Relaxed structures: Ga2PAs

One point defect at a time was put into Ga2PAs: P vacancy; Ga-on-As antisite. The perfect cell has 28 atoms. Its lattice was held, and the atoms relaxed.

Ga2PAs (R3m), relaxed in PBEsol+D3(BJ) (GPAW):
{"group": "R3m", "cell": {"a": 3.915, "c": 19.189}, "sites": [["As", "3a", 0, 0, 0.1247], ["Ga", "3a", 0, 0, 0.5024], ["Ga", "3a", 0, 0, 0.9976], ["P", "3a", 0, 0, 0.6252]]}

A neutral P vacancy in Ga2PAs (R3m), 28-atom cell, relaxed in r2SCAN (our DFT code):
{"group": "R3", "cell": {"a": 10.397, "c": 19.261}, "sites": [["As", "3a", 0, 0, 0.9799], ["As", "9b", 0.0455, 0.811, 0.6447], ["As", "9b", 0.1529, 0.4409, 0.9869], ["Ga", "3a", 0, 0, 0.3925], ["Ga", "3a", 0, 0, 0.8535], ["Ga", "9b", 0.048, 0.8087, 0.516], ["Ga", "9b", 0.0489, 0.8097, 0.0233], ["Ga", "9b", 0.1391, 0.4274, 0.3579], ["Ga", "9b", 0.1449, 0.4328, 0.8573], ["P", "9b", 0.0456, 0.8096, 0.1467], ["P", "9b", 0.1394, 0.4287, 0.4812]]}

A neutral P vacancy in Ga2PAs (R3m), 28-atom cell, relaxed in PBEsol (our DFT code):
{"group": "R3", "cell": {"a": 10.377, "c": 19.226}, "sites": [["As", "3a", 0, 0, 0.449], ["As", "9b", 0.0443, 0.2222, 0.1078], ["As", "9b", 0.1445, 0.712, 0.451], ["Ga", "3a", 0, 0, 0.031], ["Ga", "3a", 0, 0, 0.5753], ["Ga", "9b", 0.0449, 0.2398, 0.7374], ["Ga", "9b", 0.0456, 0.2335, 0.2379], ["Ga", "9b", 0.1431, 0.7165, 0.0724], ["Ga", "9b", 0.1446, 0.7139, 0.5801], ["P", "9b", 0.0442, 0.2385, 0.614], ["P", "9b", 0.1428, 0.7127, 0.9489]]}

A neutral P vacancy in Ga2PAs (R3m), 28-atom cell, relaxed in PBEsol+D3(BJ) (GPAW):
{"group": "R3", "cell": {"a": 10.358, "c": 19.189}, "sites": [["As", "3a", 0, 0, 0.0205], ["As", "9b", 0.0433, 0.2185, 0.6784], ["As", "9b", 0.1449, 0.7117, 0.0235], ["Ga", "3a", 0, 0, 0.1468], ["Ga", "3a", 0, 0, 0.5975], ["Ga", "9b", 0.0446, 0.24, 0.309], ["Ga", "9b", 0.0457, 0.2328, 0.8086], ["Ga", "9b", 0.1426, 0.717, 0.6446], ["Ga", "9b", 0.1494, 0.7126, 0.1529], ["P", "9b", 0.0445, 0.2395, 0.185], ["P", "9b", 0.1423, 0.7132, 0.5205]]}

A neutral Ga-on-As antisite in Ga2PAs (R3m), 28-atom cell, relaxed in r2SCAN (our DFT code):
{"group": "R3", "cell": {"a": 10.397, "c": 19.261}, "sites": [["As", "9b", 0.0501, 0.8099, 0.7918], ["As", "9b", 0.1444, 0.4259, 0.1243], ["Ga", "3a", 0, 0, 0.1198], ["Ga", "3a", 0, 0, 0.503], ["Ga", "3a", 0, 0, 0.9967], ["Ga", "9b", 0.0459, 0.8127, 0.1724], ["Ga", "9b", 0.0505, 0.8108, 0.6645], ["Ga", "9b", 0.1418, 0.4256, 0.5016], ["Ga", "9b", 0.1424, 0.4267, 0.9971], ["P", "3a", 0, 0, 0.6255], ["P", "9b", 0.0486, 0.8089, 0.2938], ["P", "9b", 0.1428, 0.4284, 0.6229]]}

A neutral Ga-on-As antisite in Ga2PAs (R3m), 28-atom cell, relaxed in PBEsol (our DFT code):
{"group": "R3", "cell": {"a": 10.377, "c": 19.226}, "sites": [["As", "9b", 0.0525, 0.241, 0.5424], ["As", "9b", 0.1431, 0.717, 0.8748], ["Ga", "3a", 0, 0, 0.0039], ["Ga", "3a", 0, 0, 0.4969], ["Ga", "3a", 0, 0, 0.8807], ["Ga", "9b", 0.0491, 0.24, 0.6697], ["Ga", "9b", 0.0498, 0.2414, 0.1652], ["Ga", "9b", 0.1443, 0.7173, 0.0021], ["Ga", "9b", 0.1469, 0.7123, 0.4941], ["P", "3a", 0, 0, 0.3744], ["P", "9b", 0.0478, 0.2382, 0.0438], ["P", "9b", 0.1422, 0.7155, 0.3727]]}

A neutral Ga-on-As antisite in Ga2PAs (R3m), 28-atom cell, relaxed in PBEsol+D3(BJ) (GPAW):
{"group": "R3", "cell": {"a": 10.358, "c": 19.189}, "sites": [["As", "9b", 0.0534, 0.2414, 0.5424], ["As", "9b", 0.143, 0.7176, 0.8748], ["Ga", "3a", 0, 0, 0.0042], ["Ga", "3a", 0, 0, 0.4971], ["Ga", "3a", 0, 0, 0.8814], ["Ga", "9b", 0.0495, 0.2403, 0.6695], ["Ga", "9b", 0.0505, 0.242, 0.1657], ["Ga", "9b", 0.1445, 0.7176, 0.0019], ["Ga", "9b", 0.1477, 0.7119, 0.494], ["P", "3a", 0, 0, 0.3742], ["P", "9b", 0.0477, 0.2382, 0.0439], ["P", "9b", 0.1424, 0.7157, 0.3722]]}
